Relaxed structures: HfZrTi2N4

In HfZrTi2N4, every Ti atom was replaced by V or Nb. Each began in the structure of HfZrTi2N4, and the atoms and the lattice relaxed within its symmetry.

HfZrTi2N4 (Cmmm), relaxed in PBEsol:
{"group": "Cmmm", "cell": {"a": 6.22, "b": 8.768, "c": 3.106}, "sites": [["Hf", "2b", 0, 0.5, 0], ["N", "4h", 0.2461, 0.5, 0.5], ["N", "4i", 0, 0.2518, 0], ["Ti", "4f", 0.25, 0.25, 0.5], ["Zr", "2a", 0, 0, 0]]}

HfZrNb2N4 (Cmmm), unstable to distortion according to a learned potential, relaxed in r2SCAN:
{"group": "Cmmm", "cell": {"a": 6.337, "b": 8.979, "c": 3.171}, "sites": [["Hf", "2b", 0, 0.5, 0], ["N", "4h", 0.244, 0.5, 0.5], ["N", "4i", 0, 0.253, 0], ["Nb", "4f", 0.25, 0.25, 0.5], ["Zr", "2a", 0, 0, 0]]}

HfZrV2N4 (Cmmm), held on the lattice of HfZrTi2N4, spin-polarized, relaxed in PBEsol:
{"group": "Cmmm", "cell": {"a": 6.22, "b": 8.768, "c": 3.106}, "sites": [["Hf", "2b", 0, 0.5, 0], ["N", "4h", 0.2464, 0.5, 0.5], ["N", "4i", 0, 0.2516, 0], ["V", "4f", 0.25, 0.25, 0.5], ["Zr", "2a", 0, 0, 0]]}
